Cubic Ca2TiBiO6 from first principles

This crystal was built from Sr2FeBiO6 (Fm-3m) by replacing Fe by Al, then replacing Al by Ti, then replacing Sr by Ca.

Structure relaxed by PBEsol in the program GPAW. Relaxed separately: the machine-learned potential SevenNet-0 and LDA (VASP).

Computing times, on virtual CPUs of a shared server
Method | k-points | One run
PBEsol (GPAW) | 7×7×7 | 2.5 min on 2 CPUs
LDA (VASP) | 7×7×7 | not given
r2SCAN (VASP) | 7×7×7 | not given
SevenNet-0 | n/a | under 1 s on 1 CPU
One run is the wall time to compute the 10-atom cell from scratch, at fixed geometry with those k-points, plus any analysis of its bands, orbitals and charges, which differs between methods.

A machine-learned potential finds that this structure, once disturbed, distorts and gains at least 231 meV per atom. The density of states is a broadened average over interpolated bands, and can be 20% or more from the value at the Fermi level itself.

data_Ca2TiBiO6
_symmetry_space_group_name_H-M 'Fm-3m'
_symmetry_Int_Tables_number 225
_cell_length_a 8.137
_cell_length_b 8.137
_cell_length_c 8.137
_cell_angle_alpha 90
_cell_angle_beta 90
_cell_angle_gamma 90
loop_
_atom_site_label
_atom_site_fract_x
_atom_site_fract_y
_atom_site_fract_z
O1 0 0 0.2631
Ti1 0 0 0.5
Ca1 0.25 0.25 0.25
Bi1 0 0 0

Property | PBEsol | SevenNet-0 | LDA
Formation energy (eV/atom) | −2.300 | −2.286 | −2.603
Volume per atom (Å³) | 13.47 | 13.97 | 13.22
Density of states at E_F (states/eV per atom) | 0.19 | n/a | 0.19

It has no band gap in PBEsol, and the states at the Fermi level are mainly O p and Bi s.

At 0 K, SevenNet-0 finds it unstable, with imaginary vibration at the zone centre (down to 227i cm⁻¹).